Relaxed structures from a DFT study of Co on Mo's site in MoS2 (P63/mmc)

They can include metastable forms and reference structures, such as a clean host or a free molecule. Learned potentials proposed many of the starting structures, and made any amorphous part.

A periodic cell (CoMo17S36, charge -1), relaxed in r2SCAN+rVV10:
54
Lattice="9.5196 0 0 4.7598 8.2442 0 0 0 12.4361" pbc="T T T"
S 1.707 0.778 1.433
S 4.795 0.901 1.541
S 7.976 0.937 1.536
S 4.74 6.374 1.54
S 3.077 3.652 1.598
S 6.316 3.691 1.583
S 7.991 6.311 1.569
S 11.091 6.359 1.586
S 9.47 3.428 1.841
Co 9.701 1.362 2.858
Mo 3.156 1.768 3.078
Mo 6.317 1.89 3.103
Mo 4.708 4.565 3.124
Mo 6.401 7.282 3.051
Mo 9.533 7.312 3.123
Mo 12.69 7.35 3.079
Mo 7.858 4.574 3.222
Mo 11.028 4.58 3.224
S 1.542 0.888 4.528
S 8.143 1.102 4.455
S 4.756 6.438 4.63
S 4.766 0.911 4.653
S 3.119 3.617 4.684
S 6.266 3.661 4.717
S 7.917 6.458 4.694
S 11.143 6.483 4.681
S 9.471 3.87 4.876
S 3.168 1.824 7.769
S 6.344 1.825 7.768
S 9.517 1.825 7.769
S 4.751 4.577 7.769
S 7.924 4.574 7.768
S 11.102 4.576 7.766
S 6.339 7.324 7.771
S 9.517 7.323 7.768
S 12.689 7.327 7.768
Mo 1.585 0.912 9.329
Mo 4.76 0.913 9.325
Mo 7.934 0.915 9.328
Mo 3.169 3.661 9.325
Mo 6.343 3.661 9.325
Mo 9.518 3.662 9.32
Mo 4.756 6.41 9.325
Mo 7.932 6.407 9.323
Mo 11.106 6.408 9.325
S 3.171 1.827 10.881
S 6.343 1.827 10.881
S 9.517 1.829 10.883
S 4.751 4.573 10.881
S 7.93 4.57 10.88
S 11.097 4.572 10.882
S 6.343 7.316 10.88
S 9.515 7.319 10.88
S 12.686 7.323 10.883

A periodic cell (CoMo17S36, charge -1, atomic moments summing to 1.8 μB), relaxed in r2SCAN+rVV10:
54
Lattice="9.5196 0 0 4.7598 8.2442 0 0 0 12.4361" pbc="T T T"
S 4.779 0.908 1.529
S 7.964 6.388 1.546
S 11.095 6.402 1.549
S 1.635 0.885 1.551
S 7.99 0.988 1.62
S 3.138 3.672 1.567
S 6.313 3.705 1.552
S 4.758 6.445 1.556
S 9.489 3.5 1.696
Co 9.639 1.526 3.041
Mo 3.212 1.825 3.103
Mo 6.285 1.897 3.106
Mo 4.732 4.606 3.108
Mo 7.863 4.589 3.132
Mo 11.09 4.597 3.135
Mo 6.403 7.328 3.092
Mo 9.531 7.323 3.111
Mo 12.662 7.345 3.096
S 8.028 1.023 4.543
S 1.602 0.917 4.611
S 4.759 6.46 4.64
S 4.775 0.909 4.681
S 9.488 3.632 4.659
S 3.152 3.666 4.661
S 6.299 3.699 4.678
S 7.946 6.423 4.679
S 11.111 6.435 4.676
S 3.171 1.838 7.766
S 6.346 1.839 7.765
S 9.518 1.837 7.766
S 4.755 4.588 7.766
S 7.931 4.584 7.764
S 11.102 4.585 7.763
S 6.343 7.334 7.767
S 9.519 7.335 7.766
S 12.69 7.337 7.764
Mo 1.588 0.925 9.322
Mo 4.762 0.926 9.322
Mo 7.935 0.926 9.322
Mo 3.171 3.674 9.321
Mo 6.347 3.674 9.321
Mo 9.52 3.672 9.32
Mo 4.759 6.423 9.322
Mo 7.935 6.419 9.32
Mo 11.108 6.42 9.321
S 3.171 1.839 10.876
S 6.346 1.839 10.877
S 9.519 1.837 10.877
S 4.755 4.587 10.875
S 7.932 4.583 10.877
S 11.101 4.584 10.878
S 6.345 7.332 10.876
S 9.518 7.332 10.875
S 12.689 7.336 10.879

A periodic cell (CoMo17S36, charge -1, atomic moments summing to 3.6 μB), relaxed in r2SCAN+rVV10:
54
Lattice="9.5196 0 0 4.7598 8.2442 0 0 0 12.4361" pbc="T T T"
S 4.769 0.915 1.537
S 7.942 6.432 1.542
S 11.103 6.431 1.539
S 1.542 0.93 1.609
S 8.006 0.951 1.624
S 3.158 3.661 1.558
S 6.357 3.669 1.557
S 9.512 3.666 1.586
S 4.766 6.4 1.554
Co 9.509 1.706 3.11
Mo 3.193 1.824 3.105
Mo 6.322 1.839 3.107
Mo 4.755 4.569 3.106
Mo 7.925 4.616 3.103
Mo 11.102 4.613 3.105
Mo 6.357 7.294 3.106
Mo 9.52 7.336 3.105
Mo 12.687 7.294 3.105
S 1.54 0.929 4.602
S 8.004 0.951 4.589
S 9.513 3.656 4.619
S 4.766 0.913 4.675
S 3.158 3.66 4.653
S 6.358 3.67 4.654
S 4.765 6.4 4.658
S 7.943 6.428 4.668
S 11.104 6.43 4.672
S 3.172 1.834 7.769
S 6.347 1.834 7.769
S 9.519 1.836 7.769
S 4.759 4.582 7.769
S 7.933 4.582 7.768
S 11.104 4.582 7.767
S 6.345 7.331 7.769
S 9.52 7.331 7.769
S 12.693 7.331 7.769
Mo 1.59 0.923 9.323
Mo 4.764 0.922 9.324
Mo 7.939 0.923 9.324
Mo 3.176 3.67 9.324
Mo 6.351 3.67 9.324
Mo 9.523 3.671 9.324
Mo 4.764 6.419 9.324
Mo 7.937 6.418 9.324
Mo 11.111 6.418 9.323
S 3.172 1.834 10.879
S 6.348 1.833 10.879
S 9.52 1.835 10.878
S 4.759 4.581 10.878
S 7.933 4.581 10.879
S 11.105 4.582 10.88
S 6.346 7.331 10.878
S 9.52 7.329 10.878
S 12.693 7.331 10.879

A periodic cell (CoMo17S36, charge +1), relaxed in r2SCAN+rVV10:
54
Lattice="9.5196 0 0 4.7598 8.2442 0 0 0 12.4361" pbc="T T T"
S 4.757 6.333 1.527
S 7.927 6.437 1.531
S 11.108 6.436 1.539
S 4.759 0.919 1.554
S 3.149 3.632 1.556
S 6.378 3.638 1.558
S 9.514 3.707 1.579
S 1.419 0.953 1.681
S 8.113 0.966 1.681
Mo 3.161 1.811 3.109
Mo 6.354 1.813 3.108
Co 9.527 2.072 3.108
Mo 4.758 4.528 3.108
Mo 7.945 4.633 3.109
Mo 11.089 4.61 3.106
Mo 6.289 7.221 3.108
Mo 12.741 7.234 3.106
Mo 9.513 7.344 3.107
S 1.42 0.953 4.54
S 8.112 0.963 4.535
S 9.515 3.709 4.634
S 4.759 0.918 4.662
S 3.149 3.633 4.661
S 6.379 3.638 4.658
S 4.755 6.334 4.686
S 7.928 6.437 4.685
S 11.11 6.436 4.674
S 3.17 1.825 7.772
S 6.347 1.824 7.771
S 9.519 1.829 7.775
S 4.759 4.572 7.777
S 7.932 4.577 7.774
S 11.106 4.577 7.773
S 6.344 7.327 7.774
S 9.52 7.327 7.775
S 12.694 7.325 7.774
Mo 1.588 0.917 9.329
Mo 4.763 0.917 9.327
Mo 7.938 0.916 9.327
Mo 3.175 3.66 9.328
Mo 6.351 3.66 9.327
Mo 9.523 3.665 9.326
Mo 4.763 6.411 9.328
Mo 7.936 6.414 9.327
Mo 11.11 6.414 9.327
S 3.171 1.826 10.884
S 6.348 1.825 10.883
S 9.518 1.83 10.879
S 4.759 4.571 10.879
S 7.933 4.577 10.879
S 11.104 4.577 10.88
S 6.345 7.327 10.882
S 9.52 7.326 10.88
S 12.693 7.326 10.882

A periodic cell (CoMo17S36, charge +1, atomic moments summing to 1.9 μB), relaxed in r2SCAN+rVV10:
54
Lattice="9.5196 0 0 4.7598 8.2442 0 0 0 12.4361" pbc="T T T"
S 4.771 0.916 1.546
S 6.326 3.671 1.542
S 4.756 6.395 1.54
S 7.941 6.419 1.532
S 11.106 6.427 1.54
S 1.532 0.919 1.62
S 9.494 3.615 1.62
S 3.145 3.651 1.551
S 8.093 1.008 1.678
Mo 3.175 1.812 3.106
Mo 6.322 1.865 3.107
Co 9.652 1.902 3.104
Mo 4.736 4.567 3.104
Mo 7.878 4.613 3.104
Mo 11.087 4.599 3.102
Mo 6.346 7.265 3.103
Mo 9.521 7.331 3.104
Mo 12.705 7.288 3.102
S 8.096 1.008 4.53
S 1.529 0.919 4.59
S 9.495 3.614 4.582
S 4.77 0.915 4.665
S 3.143 3.654 4.657
S 6.328 3.672 4.668
S 4.754 6.394 4.667
S 7.94 6.419 4.676
S 11.107 6.426 4.667
S 3.17 1.828 7.773
S 6.344 1.828 7.773
S 9.517 1.829 7.775
S 4.755 4.577 7.775
S 7.931 4.578 7.772
S 11.102 4.578 7.772
S 6.344 7.327 7.774
S 9.517 7.328 7.774
S 12.69 7.327 7.772
Mo 1.588 0.919 9.326
Mo 4.762 0.919 9.326
Mo 7.936 0.919 9.325
Mo 3.174 3.666 9.325
Mo 6.349 3.666 9.325
Mo 9.522 3.667 9.324
Mo 4.761 6.416 9.326
Mo 7.935 6.415 9.325
Mo 11.108 6.415 9.324
S 3.17 1.83 10.879
S 6.344 1.83 10.878
S 9.516 1.831 10.875
S 4.755 4.578 10.875
S 7.931 4.578 10.876
S 11.101 4.579 10.877
S 6.343 7.327 10.878
S 9.518 7.326 10.877
S 12.688 7.328 10.878

A periodic cell (CoMo17S36, charge -3), relaxed in r2SCAN+rVV10:
54
Lattice="9.5196 0 0 4.7598 8.2442 0 0 0 12.4361" pbc="T T T"
S 1.667 0.864 1.469
S 4.766 0.9 1.489
S 7.867 0.887 1.476
S 4.769 6.416 1.531
S 3.139 3.696 1.576
S 6.367 3.712 1.571
S 7.986 6.335 1.565
S 11.062 6.343 1.552
S 9.515 3.349 1.909
Co 9.525 1.256 2.843
Mo 6.408 7.332 3.05
Mo 3.244 1.852 3.072
Mo 6.266 1.871 3.071
Mo 4.751 4.605 3.107
Mo 9.527 7.326 3.112
Mo 12.637 7.327 3.052
Mo 7.908 4.593 3.216
Mo 11.108 4.606 3.208
S 1.495 1.016 4.467
S 8.038 1.039 4.453
S 4.765 6.475 4.614
S 4.765 0.914 4.676
S 3.189 3.664 4.674
S 6.307 3.672 4.681
S 7.919 6.486 4.684
S 11.13 6.482 4.691
S 9.507 3.841 4.874
S 9.517 1.84 7.747
S 4.76 4.598 7.746
S 7.932 4.589 7.743
S 11.108 4.589 7.741
S 9.522 7.34 7.747
S 12.694 7.341 7.747
S 3.173 1.842 7.751
S 6.348 1.842 7.751
S 6.344 7.341 7.752
Mo 1.587 0.93 9.311
Mo 4.765 0.93 9.31
Mo 7.936 0.926 9.312
Mo 3.175 3.681 9.308
Mo 6.35 3.678 9.309
Mo 9.523 3.677 9.301
Mo 4.761 6.428 9.31
Mo 7.937 6.42 9.305
Mo 11.11 6.42 9.305
S 3.173 1.846 10.867
S 6.349 1.845 10.869
S 9.519 1.842 10.87
S 4.761 4.593 10.867
S 7.936 4.586 10.865
S 11.102 4.588 10.867
S 6.35 7.337 10.866
S 9.521 7.334 10.863
S 12.689 7.336 10.87

A periodic cell (CoMo17S36, charge -3, atomic moments summing to 1.9 μB), relaxed in r2SCAN+rVV10:
54
Lattice="9.5196 0 0 4.7598 8.2442 0 0 0 12.4361" pbc="T T T"
S 4.773 0.907 1.518
S 7.948 6.426 1.544
S 11.097 6.43 1.512
S 1.52 0.949 1.63
S 7.996 0.924 1.622
S 3.164 3.649 1.565
S 6.359 3.662 1.555
S 9.53 3.661 1.596
S 4.779 6.394 1.557
Mo 3.23 1.805 3.107
Mo 6.307 1.82 3.107
Co 9.261 2.009 3.099
Mo 4.764 4.565 3.106
Mo 7.933 4.619 3.104
Mo 11.129 4.645 3.108
Mo 12.68 7.249 3.103
Mo 6.361 7.285 3.109
Mo 9.53 7.338 3.107
S 1.532 0.94 4.595
S 8 0.927 4.585
S 3.165 3.65 4.649
S 9.532 3.664 4.621
S 4.771 0.906 4.695
S 6.361 3.663 4.654
S 4.774 6.394 4.658
S 7.95 6.424 4.671
S 11.103 6.435 4.699
S 3.174 1.826 7.756
S 6.352 1.825 7.762
S 9.526 1.832 7.764
S 4.768 4.578 7.76
S 7.936 4.577 7.764
S 11.113 4.575 7.767
S 6.349 7.322 7.761
S 9.525 7.328 7.764
S 12.7 7.329 7.761
Mo 1.597 0.911 9.321
Mo 4.759 0.92 9.322
Mo 7.945 0.914 9.323
Mo 3.185 3.659 9.322
Mo 6.352 3.661 9.322
Mo 9.526 3.667 9.325
Mo 4.765 6.415 9.323
Mo 7.936 6.413 9.323
Mo 11.12 6.413 9.322
S 3.173 1.827 10.886
S 6.352 1.825 10.884
S 9.528 1.829 10.883
S 4.768 4.578 10.884
S 7.932 4.577 10.88
S 11.114 4.575 10.879
S 6.349 7.325 10.885
S 9.527 7.328 10.882
S 12.699 7.328 10.883

A periodic cell (CoMo17S36, charge -3, atomic moments summing to 3.6 μB), relaxed in r2SCAN+rVV10:
54
Lattice="9.5196 0 0 4.7598 8.2442 0 0 0 12.4361" pbc="T T T"
S 4.764 0.919 1.543
S 9.519 3.713 1.542
S 7.939 6.426 1.547
S 11.103 6.428 1.531
S 1.56 0.907 1.578
S 7.962 0.912 1.575
S 3.161 3.652 1.561
S 6.361 3.658 1.559
S 4.766 6.402 1.564
Mo 3.189 1.816 3.107
Mo 6.332 1.822 3.104
Co 9.496 1.973 3.104
Mo 4.759 4.566 3.107
Mo 7.943 4.611 3.104
Mo 11.101 4.621 3.103
Mo 6.363 7.289 3.109
Mo 9.523 7.333 3.105
Mo 12.673 7.277 3.107
S 1.571 0.905 4.644
S 7.96 0.906 4.637
S 3.159 3.654 4.65
S 6.363 3.657 4.649
S 4.768 0.918 4.667
S 9.521 3.707 4.666
S 4.763 6.401 4.653
S 7.944 6.423 4.665
S 11.105 6.426 4.679
S 3.176 1.828 7.764
S 6.351 1.826 7.762
S 9.521 1.834 7.763
S 4.759 4.575 7.763
S 7.933 4.576 7.764
S 11.101 4.578 7.761
S 6.342 7.326 7.769
S 9.518 7.326 7.764
S 12.696 7.333 7.762
Mo 1.59 0.923 9.321
Mo 4.77 0.916 9.323
Mo 7.942 0.923 9.324
Mo 3.17 3.664 9.322
Mo 6.349 3.659 9.323
Mo 9.52 3.664 9.326
Mo 4.756 6.404 9.325
Mo 7.936 6.408 9.324
Mo 11.113 6.414 9.32
S 3.175 1.829 10.882
S 6.352 1.827 10.886
S 9.523 1.831 10.886
S 4.759 4.572 10.885
S 7.932 4.577 10.882
S 11.106 4.581 10.881
S 6.343 7.328 10.878
S 9.522 7.325 10.883
S 12.694 7.33 10.881

A periodic cell (CoMo17S36, charge -2, atomic moments summing to 0.9 μB), relaxed in r2SCAN+rVV10:
54
Lattice="9.5196 0 0 4.7598 8.2442 0 0 0 12.4361" pbc="T T T"
S 1.693 0.804 1.455
S 4.778 0.891 1.522
S 7.918 0.912 1.531
S 4.755 6.39 1.549
S 3.106 3.668 1.597
S 6.342 3.701 1.59
S 7.993 6.317 1.574
S 11.076 6.35 1.576
S 9.491 3.376 1.884
Co 9.622 1.295 2.855
Mo 3.198 1.801 3.084
Mo 6.278 1.875 3.097
Mo 4.726 4.578 3.124
Mo 6.41 7.296 3.057
Mo 9.529 7.314 3.126
Mo 12.657 7.331 3.076
Mo 7.881 4.581 3.225
Mo 11.068 4.593 3.219
S 1.521 0.933 4.515
S 8.094 1.073 4.452
S 4.763 6.451 4.624
S 4.76 0.903 4.674
S 3.152 3.628 4.681
S 6.285 3.664 4.705
S 7.923 6.464 4.697
S 11.132 6.475 4.697
S 9.483 3.84 4.875
S 3.17 1.826 7.769
S 6.343 1.827 7.769
S 9.517 1.827 7.766
S 4.754 4.58 7.765
S 7.93 4.574 7.76
S 11.101 4.575 7.758
S 6.34 7.325 7.77
S 9.518 7.325 7.764
S 12.691 7.327 7.767
Mo 1.587 0.915 9.326
Mo 4.761 0.914 9.326
Mo 7.935 0.916 9.326
Mo 3.171 3.665 9.323
Mo 6.347 3.664 9.323
Mo 9.521 3.664 9.318
Mo 4.759 6.412 9.325
Mo 7.933 6.407 9.32
Mo 11.107 6.408 9.321
S 3.171 1.829 10.881
S 6.344 1.829 10.881
S 9.517 1.829 10.882
S 4.754 4.575 10.879
S 7.932 4.572 10.877
S 11.099 4.573 10.879
S 6.346 7.32 10.88
S 9.516 7.318 10.878
S 12.686 7.323 10.882

A periodic cell (CoMo17S36, charge -2, atomic moments summing to 2.8 μB), relaxed in r2SCAN+rVV10:
54
Lattice="9.5196 0 0 4.7598 8.2442 0 0 0 12.4361" pbc="T T T"
S 1.623 0.847 1.505
S 4.766 0.891 1.524
S 7.907 0.869 1.509
S 4.762 6.349 1.54
S 3.121 3.658 1.597
S 6.39 3.669 1.601
S 7.968 6.361 1.571
S 11.073 6.37 1.56
S 9.513 3.521 1.791
Co 9.516 1.416 2.885
Mo 3.197 1.792 3.092
Mo 6.309 1.809 3.096
Mo 4.75 4.547 3.124
Mo 6.362 7.279 3.071
Mo 9.518 7.33 3.123
Mo 12.676 7.284 3.071
Mo 7.939 4.614 3.207
Mo 11.082 4.62 3.2
S 1.473 0.96 4.507
S 8.048 0.98 4.507
S 4.76 6.401 4.639
S 4.761 0.902 4.683
S 3.158 3.624 4.681
S 6.348 3.631 4.683
S 7.912 6.479 4.692
S 11.131 6.483 4.694
S 9.515 3.88 4.865
S 3.171 1.825 7.769
S 6.347 1.823 7.769
S 9.519 1.826 7.769
S 4.757 4.574 7.767
S 7.93 4.573 7.763
S 11.103 4.573 7.762
S 6.341 7.322 7.769
S 9.518 7.322 7.766
S 12.694 7.323 7.767
Mo 1.589 0.912 9.326
Mo 4.762 0.912 9.326
Mo 7.938 0.913 9.327
Mo 3.175 3.661 9.326
Mo 6.348 3.661 9.326
Mo 9.522 3.665 9.32
Mo 4.761 6.408 9.327
Mo 7.933 6.406 9.322
Mo 11.11 6.408 9.321
S 3.172 1.825 10.881
S 6.346 1.824 10.882
S 9.52 1.829 10.882
S 4.758 4.572 10.883
S 7.933 4.571 10.88
S 11.102 4.573 10.881
S 6.346 7.318 10.882
S 9.519 7.318 10.88
S 12.689 7.319 10.882

A periodic cell (CoMo17S36, atomic moments summing to 0.9 μB), relaxed in r2SCAN+rVV10:
54
Lattice="9.5196 0 0 4.7598 8.2442 0 0 0 12.4361" pbc="T T T"
S 4.763 0.904 1.53
S 4.76 6.342 1.534
S 7.928 6.433 1.537
S 11.11 6.431 1.542
S 3.15 3.632 1.558
S 6.37 3.643 1.561
S 9.512 3.694 1.579
S 1.43 0.967 1.685
S 8.103 0.981 1.689
Mo 3.192 1.798 3.108
Mo 6.321 1.811 3.109
Co 9.534 2.055 3.108
Mo 4.755 4.532 3.108
Mo 7.928 4.625 3.108
Mo 11.101 4.607 3.108
Mo 6.297 7.234 3.108
Mo 12.737 7.242 3.107
Mo 9.515 7.342 3.108
S 1.431 0.966 4.535
S 8.101 0.979 4.529
S 9.513 3.695 4.637
S 4.761 0.903 4.687
S 3.15 3.632 4.657
S 6.37 3.644 4.656
S 4.759 6.342 4.68
S 7.928 6.433 4.679
S 11.112 6.431 4.673
S 3.17 1.826 7.771
S 6.348 1.826 7.771
S 9.519 1.83 7.774
S 4.759 4.573 7.774
S 7.932 4.577 7.773
S 11.106 4.577 7.773
S 6.344 7.327 7.772
S 9.519 7.326 7.775
S 12.694 7.326 7.772
Mo 1.587 0.917 9.327
Mo 4.763 0.916 9.327
Mo 7.938 0.917 9.327
Mo 3.175 3.661 9.327
Mo 6.35 3.661 9.327
Mo 9.522 3.664 9.327
Mo 4.763 6.411 9.327
Mo 7.935 6.413 9.327
Mo 11.111 6.413 9.327
S 3.171 1.826 10.883
S 6.348 1.826 10.883
S 9.519 1.83 10.881
S 4.759 4.573 10.88
S 7.932 4.577 10.88
S 11.106 4.577 10.881
S 6.344 7.327 10.883
S 9.52 7.325 10.88
S 12.694 7.326 10.882

A periodic cell (CoMo17S36, atomic moments summing to 2.7 μB), relaxed in r2SCAN+rVV10:
54
Lattice="9.5196 0 0 4.7598 8.2442 0 0 0 12.4361" pbc="T T T"
S 4.761 0.895 1.548
S 7.955 6.39 1.548
S 1.569 0.9 1.597
S 7.961 0.923 1.595
S 3.159 3.658 1.567
S 6.347 3.667 1.563
S 4.766 6.41 1.553
S 11.089 6.384 1.554
S 9.502 3.533 1.675
Co 9.514 1.589 3.056
Mo 3.193 1.827 3.112
Mo 6.312 1.839 3.11
Mo 4.75 4.575 3.113
Mo 7.906 4.588 3.136
Mo 11.109 4.576 3.136
Mo 6.378 7.303 3.098
Mo 9.519 7.31 3.116
Mo 12.67 7.305 3.099
S 1.547 0.923 4.597
S 7.992 0.95 4.581
S 4.762 0.897 4.675
S 9.502 3.644 4.658
S 3.172 3.655 4.673
S 6.335 3.66 4.676
S 4.764 6.423 4.653
S 7.941 6.419 4.686
S 11.106 6.414 4.676
S 3.171 1.821 7.77
S 6.345 1.821 7.77
S 9.518 1.821 7.771
S 4.758 4.571 7.771
S 7.931 4.569 7.769
S 11.103 4.569 7.768
S 6.344 7.318 7.771
S 9.519 7.318 7.77
S 12.691 7.318 7.77
Mo 1.589 0.91 9.324
Mo 4.763 0.91 9.323
Mo 7.937 0.91 9.324
Mo 3.175 3.658 9.322
Mo 6.35 3.658 9.323
Mo 9.522 3.657 9.322
Mo 4.763 6.407 9.324
Mo 7.936 6.405 9.323
Mo 11.109 6.405 9.323
S 3.171 1.822 10.876
S 6.345 1.821 10.877
S 9.518 1.822 10.876
S 4.757 4.569 10.875
S 7.932 4.568 10.877
S 11.103 4.568 10.877
S 6.345 7.317 10.877
S 9.518 7.316 10.876
S 12.69 7.318 10.877

A periodic cell (CoMo17S36, charge +1, atomic moments summing to 1.8 μB), relaxed in r2SCAN+rVV10:
54
Lattice="9.5196 0 0 4.7598 8.2442 0 0 0 12.4361" pbc="T T T"
S 1.637 0.896 1.528
S 4.803 0.939 1.532
S 3.169 3.684 1.545
S 6.361 3.704 1.536
S 4.785 6.433 1.523
S 7.985 6.419 1.521
S 11.134 6.431 1.54
S 8.05 0.997 1.594
S 9.523 3.571 1.659
Co 9.656 1.66 3.009
Mo 3.195 1.837 3.089
Mo 6.352 1.894 3.092
Mo 4.765 4.605 3.092
Mo 7.909 4.63 3.124
Mo 11.107 4.606 3.105
Mo 6.403 7.331 3.062
Mo 9.553 7.349 3.09
Mo 12.723 7.357 3.081
S 8.084 1.034 4.536
S 1.599 0.938 4.576
S 4.799 0.937 4.642
S 3.171 3.683 4.649
S 4.791 6.455 4.633
S 11.145 6.457 4.642
S 6.346 3.7 4.667
S 9.51 3.733 4.67
S 7.965 6.463 4.663
S 3.171 1.827 7.76
S 6.344 1.828 7.76
S 9.519 1.828 7.762
S 4.756 4.578 7.762
S 7.931 4.577 7.758
S 11.104 4.578 7.758
S 6.344 7.326 7.762
S 9.519 7.327 7.761
S 12.692 7.327 7.76
Mo 1.59 0.918 9.314
Mo 4.763 0.918 9.313
Mo 7.937 0.919 9.312
Mo 3.175 3.666 9.312
Mo 6.35 3.666 9.311
Mo 9.523 3.667 9.309
Mo 4.762 6.416 9.313
Mo 7.937 6.414 9.311
Mo 11.109 6.414 9.311
S 3.171 1.83 10.865
S 6.345 1.83 10.864
S 9.518 1.831 10.862
S 4.756 4.577 10.862
S 7.933 4.577 10.863
S 11.101 4.578 10.864
S 6.346 7.325 10.864
S 9.519 7.324 10.863
S 12.688 7.327 10.864

A periodic cell (CoMo17S36, atomic moments summing to 2.8 μB), relaxed in r2SCAN+rVV10:
54
Lattice="9.5196 0 0 4.7598 8.2442 0 0 0 12.4361" pbc="T T T"
S 4.755 0.905 1.518
S 3.161 3.652 1.526
S 6.346 3.663 1.525
S 4.761 6.401 1.516
S 7.948 6.405 1.515
S 11.09 6.404 1.512
S 1.514 0.927 1.605
S 7.999 0.943 1.599
S 9.507 3.539 1.643
Co 9.516 1.765 3.04
Mo 3.192 1.829 3.09
Mo 6.31 1.839 3.081
Mo 4.75 4.57 3.074
Mo 7.906 4.597 3.087
Mo 11.114 4.594 3.086
Mo 6.359 7.284 3.066
Mo 9.517 7.319 3.085
Mo 12.677 7.283 3.071
S 8.01 0.953 4.539
S 1.529 0.933 4.565
S 4.764 0.902 4.649
S 9.51 3.625 4.592
S 3.169 3.66 4.634
S 6.338 3.663 4.636
S 4.759 6.405 4.624
S 7.939 6.418 4.648
S 11.101 6.415 4.65
S 3.176 1.831 7.743
S 6.35 1.831 7.744
S 9.522 1.831 7.745
S 4.763 4.58 7.745
S 7.936 4.579 7.744
S 11.109 4.58 7.743
S 6.349 7.328 7.744
S 9.523 7.329 7.745
S 12.696 7.329 7.744
Mo 1.594 0.92 9.297
Mo 4.768 0.92 9.298
Mo 7.942 0.92 9.298
Mo 3.18 3.668 9.297
Mo 6.355 3.667 9.298
Mo 9.527 3.667 9.296
Mo 4.768 6.417 9.298
Mo 7.941 6.416 9.298
Mo 11.114 6.416 9.298
S 9.523 1.832 10.849
S 3.176 1.832 10.851
S 6.35 1.831 10.852
S 4.762 4.579 10.85
S 7.938 4.578 10.851
S 11.108 4.578 10.85
S 6.35 7.329 10.851
S 9.523 7.327 10.851
S 12.696 7.329 10.852

A periodic cell (CoMo37S76, charge -1, atomic moments summing to 3.7 μB), relaxed in r2SCAN+rVV10:
114
Lattice="-11.1062 -8.2442 0 1.5866 -13.7404 0 -3.1732 -5.4962 12.4361" pbc="T T T"
S -7.933 -15.556 1.549
S -1.595 -15.577 1.545
S -3.17 -12.836 1.547
S -7.921 -10.079 1.545
S -6.342 -7.34 1.548
S 0.001 -7.31 1.549
S -7.978 -21.055 1.61
S -9.521 -18.322 1.586
S -6.36 -18.327 1.557
S -4.763 -15.58 1.555
S -9.514 -12.817 1.553
S -6.341 -12.824 1.553
S 0.058 -12.803 1.618
S -11.106 -10.085 1.554
S -4.751 -10.083 1.555
S -1.573 -10.079 1.557
S -3.17 -7.332 1.554
S -4.764 -4.588 1.555
S -1.59 -4.578 1.554
Co -9.533 -20.292 3.111
Mo -6.319 -20.158 3.109
Mo -7.928 -17.374 3.108
Mo -4.765 -17.412 3.109
Mo -6.345 -14.651 3.109
Mo -3.174 -14.663 3.109
Mo -0.011 -14.696 3.109
Mo -9.518 -14.643 3.109
Mo -11.105 -11.912 3.109
Mo -7.923 -11.904 3.109
Mo -4.752 -11.916 3.109
Mo -1.611 -11.91 3.109
Mo -9.504 -9.199 3.109
Mo -6.339 -9.166 3.109
Mo -3.166 -9.162 3.109
Mo -0.005 -9.126 3.108
Mo -4.758 -6.42 3.109
Mo -1.587 -6.405 3.109
Mo -3.179 -3.664 3.109
S -7.979 -21.055 4.608
S -9.521 -18.326 4.627
S 0.058 -12.803 4.6
S -6.361 -18.327 4.66
S -3.177 -18.328 4.663
S -11.105 -15.555 4.668
S -7.934 -15.557 4.668
S -4.764 -15.58 4.662
S -1.595 -15.577 4.673
S -9.514 -12.817 4.665
S -6.342 -12.824 4.665
S -3.17 -12.836 4.671
S -11.106 -10.086 4.664
S -7.921 -10.079 4.673
S -4.75 -10.084 4.663
S -1.572 -10.079 4.66
S -6.341 -7.34 4.67
S -3.17 -7.332 4.664
S -1.59 -4.579 4.664
S -11.105 -22.898 7.77
S -9.519 -20.151 7.772
S -6.347 -20.152 7.769
S -11.104 -17.403 7.769
S -7.933 -17.404 7.768
S -4.759 -17.403 7.771
S -1.585 -17.403 7.77
S -12.693 -14.656 7.771
S -9.519 -14.655 7.771
S -6.345 -14.656 7.772
S -3.172 -14.655 7.771
S -11.105 -11.908 7.772
S -7.933 -11.907 7.772
S -4.759 -11.908 7.771
S -1.584 -11.909 7.769
S -9.519 -9.158 7.77
S -6.346 -9.159 7.771
S -3.172 -9.159 7.771
S -4.759 -6.411 7.771
Mo -9.52 -23.816 9.327
Mo -11.105 -21.069 9.328
Mo -7.933 -21.068 9.328
Mo -12.691 -18.321 9.325
Mo -9.519 -18.32 9.327
Mo -6.346 -18.32 9.326
Mo -3.172 -18.32 9.326
Mo -11.106 -15.573 9.327
Mo -7.932 -15.573 9.326
Mo -4.758 -15.572 9.328
Mo -1.586 -15.572 9.327
Mo -12.693 -12.824 9.327
Mo -9.52 -12.824 9.328
Mo -6.346 -12.824 9.327
Mo -3.172 -12.825 9.327
Mo -7.933 -10.076 9.327
Mo -4.759 -10.076 9.327
Mo -6.346 -7.328 9.327
Mo -3.173 -7.328 9.328
S -11.106 -22.9 10.885
S -7.933 -22.9 10.883
S -12.692 -20.152 10.883
S -9.518 -20.151 10.884
S -6.345 -20.151 10.883
S -11.106 -17.404 10.882
S -7.932 -17.403 10.883
S -4.757 -17.404 10.884
S -1.585 -17.403 10.882
S -12.692 -14.655 10.884
S -9.519 -14.656 10.883
S -6.345 -14.656 10.883
S -3.171 -14.656 10.885
S -11.107 -11.908 10.885
S -7.932 -11.907 10.884
S -4.758 -11.908 10.883
S -6.346 -9.159 10.883
S -3.172 -9.16 10.883
S -4.759 -6.41 10.885
